Relaxed structures: SrInVO4

Hydrostatic pressure was applied to SrInVO4. The atoms and the lattice relaxed at each pressure.

SrInVO4 (I4mm), at 2.5 GPa, relaxed in r2SCAN (VASP) (doubtful: the cells may be in different spin or electronic states, so their differences needn't come from the stated change):
{"group": "I4mm", "cell": {"a": 3.782, "c": 12.578}, "sites": [["In", "2a", 0, 0, 0.347], ["O", "2a", 0, 0, 0.1535], ["O", "2a", 0, 0, 0.8502], ["O", "4b", 0, 0.5, 0.0017], ["Sr", "2a", 0, 0, 0.6475], ["V", "2a", 0, 0, 0.9984]]}

SrInVO4 (I4mm), at 2.5 GPa, relaxed in PBEsol (VASP):
{"group": "I4mm", "cell": {"a": 3.761, "c": 12.507}, "sites": [["In", "2a", 0, 0, 0.3449], ["O", "2a", 0, 0, 0.1554], ["O", "2a", 0, 0, 0.8496], ["O", "4b", 0, 0.5, 0.0025], ["Sr", "2a", 0, 0, 0.6469], ["V", "2a", 0, 0, 0.9983]]}

SrInVO4 (I4mm), at 5 GPa, relaxed in PBEsol (VASP):
{"group": "I4mm", "cell": {"a": 3.739, "c": 12.411}, "sites": [["In", "2a", 0, 0, 0.3446], ["O", "2a", 0, 0, 0.1572], ["O", "2a", 0, 0, 0.848], ["O", "4b", 0, 0.5, 0.0023], ["Sr", "2a", 0, 0, 0.6472], ["V", "2a", 0, 0, 0.9985]]}

SrInVO4 (I4mm), at 7.5 GPa, spin-polarized, relaxed in r2SCAN (VASP) (doubtful: the cells may be in different spin or electronic states, so their differences needn't come from the stated change):
{"group": "I4mm", "cell": {"a": 3.715, "c": 12.35}, "sites": [["In", "2a", 0, 0, 0.3456], ["O", "2a", 0, 0, 0.1697], ["O", "2a", 0, 0, 0.8402], ["O", "4b", 0, 0.5, 0.4993], ["Sr", "2a", 0, 0, 0.6471], ["V", "2a", 0, 0, 0.9988]]}

SrInVO4 (I4mm), at 7.5 GPa, spin-polarized, relaxed in PBEsol (VASP) (doubtful):
{"group": "I4mm", "cell": {"a": 3.701, "c": 12.386}, "sites": [["In", "2a", 0, 0, 0.3436], ["O", "2a", 0, 0, 0.161], ["O", "2a", 0, 0, 0.8445], ["O", "4b", 0, 0.5, 0.0018], ["Sr", "2a", 0, 0, 0.648], ["V", "2a", 0, 0, 0.9993]]}
